Computed properties of PbCd2Te3 (C2/c)

PbCd2Te3 was derived from PbCd2Se3 (C2/c; itself made from CdSe by substitution) by replacing Se by Te.

VASP relaxed the cell in r2SCAN, with PBE PAW potentials (Cd, Te, Pb_d), a 450 eV cutoff, Gaussian smearing of 0.1 eV. That geometry also served for the hybrid HSE06 (VASP). A copy was also relaxed with PBEsol (GPAW) and the machine-learned potential PET-OMAD-S.

Computing times, on virtual CPUs of a shared Intel Xeon server
Method | k-points | One run
r2SCAN (VASP) | 6×6×5 | not given
r2SCAN (GPAW) | 6×6×5 | 7.7 min on 8 CPUs
PBEsol (GPAW) | 6×6×5 | 3 min on 8 CPUs
r2SCAN-L (VASP) | 6×6×5 | not given
HSE06 (VASP) | 6×6×6 | not given
PET-OMAD-S | n/a | under 1 s on 1 CPU
One run is the wall time to compute the 12-atom cell from scratch, at fixed geometry with those k-points, plus any analysis of its bands, orbitals and charges, which differs between methods. HSE06 (VASP) takes its exact exchange from every second k-point along each axis.

A machine-learned potential finds that this structure, once disturbed, distorts and gains at least 21 meV per atom. HSE06 tends to make a metal's bands too wide and its moments too large, so a GGA is often nearer to measurement. The density of states is a broadened average over interpolated bands, and can be 20% or more from the value at the Fermi level itself.

Method | Formation energy (eV/atom) | Volume per atom (Å³) | Bulk modulus (GPa) | Density of states within 0.4 eV of E_F (states/eV per atom)
r2SCAN | −0.431 | 30.25 | n/a | 0.14
HSE06 | n/a | n/a | n/a | 0.09
PBEsol | −0.290 | 28.73 | n/a | 0.20
PET-OMAD-S | −0.293 | 28.91 | 47 | n/a

It has no band gap in r2SCAN, and the states at the Fermi level are mainly Te p. It has none in HSE06 either.

At 0 K, PET-OMAD-S finds no imaginary vibration at the zone centre.

The crystal is monoclinic (C2/c). Its primitive cell in extended XYZ format, in Å:
12
Lattice="3.8102 -6.6179 0.0104 3.8102 6.6179 0.0104 -2.5205 0 7.1905" pbc="T T T"
Te 5.859 1.203 0.023
Te 0.501 1.203 3.593
Te -0.759 -1.203 7.188
Te 4.599 -1.203 3.618
Te 1.905 3.309 0.005
Te 0.645 -3.309 3.6
Cd 1.92 -5.481 5.403
Cd 3.18 5.481 1.808
Cd 1.92 3.225 5.403
Cd 3.18 -3.225 1.808
Pb 3.18 1.042 1.808
Pb 1.92 -1.042 5.403